Relaxed structures: PbS

The amount of Cu in PbS was varied, by putting it in place of one Pb atom in cells of 32, 16 and 8 atoms. In each cell the atoms and the lattice relaxed.

Cu substituting for Pb in PbS (Fm-3m), 6.25% Cu, relaxed in r2SCAN+rVV10 (our DFT code):
{"group": "R3m", "cell": {"a": 16.659, "c": 10.301}, "sites": [["Cu", "3a", 0, 0, 0.2401], ["Pb", "9b", 0.0004, 0.5002, 0.1243], ["Pb", "9b", 0.0826, 0.1652, 0.7928], ["Pb", "9b", 0.1684, 0.0842, 0.4593], ["Pb", "18c", 0.0882, 0.4205, 0.7894], ["S", "3a", 0, 0, 0.6233], ["S", "9b", 0.0007, 0.5003, 0.6235], ["S", "9b", 0.0774, 0.1548, 0.2764], ["S", "9b", 0.1739, 0.087, 0.9471], ["S", "18c", 0.0002, 0.2506, 0.6215]]}

Cu substituting for Pb in PbS (Fm-3m), 6.25% Cu, relaxed in rVV10 (our DFT code):
{"group": "R3m", "cell": {"a": 16.91, "c": 10.469}, "sites": [["Cu", "3a", 0, 0, 0.2391], ["Pb", "9b", 0.0007, 0.5004, 0.1244], ["Pb", "9b", 0.0825, 0.165, 0.7936], ["Pb", "9b", 0.1689, 0.0844, 0.4606], ["Pb", "18c", 0.0882, 0.4205, 0.7897], ["S", "3a", 0, 0, 0.6235], ["S", "9b", 0.0005, 0.5003, 0.6233], ["S", "9b", 0.0775, 0.155, 0.2761], ["S", "9b", 0.1739, 0.0869, 0.9465], ["S", "18c", 0.0827, 0.4159, 0.2875]]}

Cu substituting for Pb in PbS (Fm-3m), 6.25% Cu, relaxed in r2SCAN+rVV10+SOC (our DFT code):
{"group": "R3m", "cell": {"a": 16.616, "c": 10.299}, "sites": [["Cu", "3a", 0, 0, 0.2375], ["Pb", "9b", 0.0827, 0.1653, 0.7938], ["Pb", "9b", 0.1668, 0.3336, 0.4602], ["Pb", "9b", 0.1688, 0.0844, 0.4613], ["Pb", "18c", 0.0885, 0.4215, 0.7919], ["S", "3a", 0, 0, 0.6232], ["S", "9b", 0.0002, 0.5001, 0.6222], ["S", "9b", 0.0775, 0.155, 0.2731], ["S", "9b", 0.1732, 0.0866, 0.9463], ["S", "18c", 0.0835, 0.4163, 0.2861]]}

Cu substituting for Pb in PbS (Fm-3m), 6.25% Cu, relaxed in vdW-DF-cx (SIESTA):
{"group": "R3m", "cell": {"a": 16.712, "c": 10.317}, "sites": [["Cu", "3a", 0, 0, 0.2385], ["Pb", "9b", 0.0004, 0.5002, 0.1234], ["Pb", "9b", 0.0826, 0.1652, 0.7923], ["Pb", "9b", 0.1677, 0.0839, 0.4578], ["Pb", "18c", 0.0874, 0.4196, 0.7889], ["S", "3a", 0, 0, 0.6223], ["S", "9b", 0.0006, 0.5003, 0.6232], ["S", "9b", 0.078, 0.156, 0.2787], ["S", "9b", 0.1723, 0.0861, 0.9486], ["S", "18c", 0.0002, 0.251, 0.6221]]}

Cu substituting for Pb in PbS (Fm-3m), 12.5% Cu, relaxed in r2SCAN+rVV10 (our DFT code):
{"group": "R3m", "cell": {"a": 8.279, "c": 20.544}, "sites": [["Cu", "3a", 0, 0, 0.053], ["Pb", "3a", 0, 0, 0.497], ["Pb", "9b", 0.003, 0.5015, 0.4998], ["Pb", "9b", 0.168, 0.336, 0.3306], ["S", "3a", 0, 0, 0.2469], ["S", "3a", 0, 0, 0.7467], ["S", "9b", 0.0133, 0.5067, 0.2424], ["S", "9b", 0.0243, 0.5122, 0.7384]]}

Cu substituting for Pb in PbS (Fm-3m), 12.5% Cu, relaxed in rVV10 (our DFT code):
{"group": "R3m", "cell": {"a": 8.402, "c": 20.935}, "sites": [["Cu", "3a", 0, 0, 0.0566], ["Pb", "3a", 0, 0, 0.5007], ["Pb", "9b", 0.0039, 0.502, 0.5044], ["Pb", "9b", 0.168, 0.336, 0.3347], ["S", "3a", 0, 0, 0.2513], ["S", "3a", 0, 0, 0.7509], ["S", "9b", 0.0134, 0.5067, 0.2459], ["S", "9b", 0.0239, 0.512, 0.7421]]}

Cu substituting for Pb in PbS (Fm-3m), 12.5% Cu, relaxed in r2SCAN+rVV10+SOC (our DFT code):
{"group": "R3m", "cell": {"a": 8.233, "c": 20.678}, "sites": [["Cu", "3a", 0, 0, 0.3025], ["Pb", "3a", 0, 0, 0.7491], ["Pb", "9b", 0.0031, 0.5016, 0.7517], ["Pb", "9b", 0.1675, 0.335, 0.5829], ["S", "3a", 0, 0, 0.4966], ["S", "3a", 0, 0, 0.9964], ["S", "9b", 0.0105, 0.5053, 0.4927], ["S", "9b", 0.0231, 0.5115, 0.988]]}

Cu substituting for Pb in PbS (Fm-3m), 12.5% Cu, relaxed in vdW-DF-cx (SIESTA):
{"group": "R3m", "cell": {"a": 8.312, "c": 20.514}, "sites": [["Cu", "3a", 0, 0, 0.9498], ["Pb", "3a", 0, 0, 0.5031], ["Pb", "9b", 0.0023, 0.5012, 0.0034], ["Pb", "9b", 0.1679, 0.3359, 0.8346], ["S", "3a", 0, 0, 0.2535], ["S", "3a", 0, 0, 0.7536], ["S", "9b", 0.1716, 0.3432, 0.0894], ["S", "9b", 0.1781, 0.3561, 0.5936]]}

Cu substituting for Pb in PbS (Fm-3m), 25% Cu, relaxed in r2SCAN+rVV10 (our DFT code):
{"group": "R3m", "cell": {"a": 8.178, "c": 10.247}, "sites": [["Cu", "3a", 0, 0, 0.8467], ["Pb", "9b", 0.1677, 0.3354, 0.0845], ["S", "3a", 0, 0, 0.2468], ["S", "9b", 0.1793, 0.3585, 0.5602]]}

Cu substituting for Pb in PbS (Fm-3m), 25% Cu, relaxed in rVV10 (our DFT code):
{"group": "R3m", "cell": {"a": 8.329, "c": 10.416}, "sites": [["Cu", "3a", 0, 0, 0.8433], ["Pb", "9b", 0.1677, 0.3354, 0.086], ["S", "3a", 0, 0, 0.2492], ["S", "9b", 0.1805, 0.3609, 0.5591]]}

Cu substituting for Pb in PbS (Fm-3m), 25% Cu, relaxed in LDA (ABINIT):
{"group": "R3m", "cell": {"a": 8.054, "c": 10.099}, "sites": [["Cu", "3a", 0, 0, 0.0979], ["Pb", "9b", 0.1677, 0.3354, 0.3295], ["S", "3a", 0, 0, 0.4919], ["S", "9b", 0.1791, 0.3583, 0.8071]]}

Cu substituting for Pb in PbS (Fm-3m), 25% Cu, relaxed in r2SCAN+rVV10+SOC (our DFT code):
{"group": "R3m", "cell": {"a": 8.064, "c": 10.481}, "sites": [["Cu", "3a", 0, 0, 0.0945], ["Pb", "9b", 0.168, 0.3361, 0.3341], ["S", "3a", 0, 0, 0.4857], ["S", "9b", 0.1764, 0.3528, 0.8057]]}

Cu substituting for Pb in PbS (Fm-3m), 25% Cu, relaxed in vdW-DF-cx (SIESTA):
{"group": "R3m", "cell": {"a": 8.24, "c": 10.192}, "sites": [["Cu", "3a", 0, 0, 0.0865], ["Pb", "9b", 0.1675, 0.3349, 0.3298], ["S", "3a", 0, 0, 0.4924], ["S", "9b", 0.1801, 0.3602, 0.8105]]}
